Monoclinic Hf3TaNb2C6 from first principles

The starting structure is that of HfNbC2 (R-3m), with 1/3 of the Nb replaced by Ta in one ordered arrangement.

How was it computed?
Structure relaxed by r2SCAN in our DFT code. Relaxed separately: PBEsol (our DFT code) and the machine-learned potential PET-MAD-S 1.6.

Computing times, on virtual CPUs of a shared AMD EPYC server
Method | k-points | One run
r2SCAN (our DFT code) | 7×7×6 | 1.8 min on 1 CPU
r2SCAN (VASP) | 7×7×6 | not given
PBEsol (our DFT code) | 7×7×6 | 66 s on 1 CPU
r2SCAN+SOC (our DFT code) | 7×7×6 | 2.1 min on 2 CPUs
HSE06 (our DFT code) | 7×7×6 | 64 s on 8 CPUs
HSE12s (our DFT code) | 7×7×6 | 57 s on 8 CPUs
PET-MAD-S 1.6 | n/a | under 1 s on 1 CPU
One run is the wall time to compute the 12-atom cell from scratch, at fixed geometry with those k-points, plus any analysis of its bands, orbitals and charges, which differs between methods.

The formation energy's elemental references include diamond-cubic C. The density of states is a broadened average over interpolated bands, and can be 20% or more from the value at the Fermi level itself.

Where are the atoms?
data_Hf3TaNb2C6
_symmetry_space_group_name_H-M 'C2/m'
_symmetry_Int_Tables_number 12
_cell_length_a 5.567
_cell_length_b 9.645
_cell_length_c 5.584
_cell_angle_alpha 90
_cell_angle_beta 109.42
_cell_angle_gamma 90
loop_
_atom_site_label
_atom_site_fract_x
_atom_site_fract_y
_atom_site_fract_z
C1 0.2537 0.3345 0.2577
C2 0.2505 0 0.2579
Nb1 0 0.3338 0.5
Hf1 0 0.1669 0
Hf2 0 0.5 0
Ta1 0 0 0.5

What is known of its stability?
At 0 K, PBEsol finds no imaginary vibration at the zone centre.

What does the calculation predict?
Property | r2SCAN | PBEsol | PET-MAD-S 1.6
Formation energy (eV/atom) | −0.954 | −0.857 | −0.941
Volume per atom (Å³) | 11.78 | 11.55 | 11.72
Bulk modulus (GPa) | n/a | 290 | 251
Density of states within 0.4 eV of E_F (states/eV per atom) | 0.28 | 0.29 | n/a
Shear modulus (GPa) | n/a | 216 | 172
Debye temperature from elasticity (K) | n/a | 625 | 561
Highest phonon at Γ (cm⁻¹) | n/a | 704 | 688

It has no band gap in r2SCAN, and the states at the Fermi level are mainly Nb d and C p. It has none in HSE06 or HSE12s either.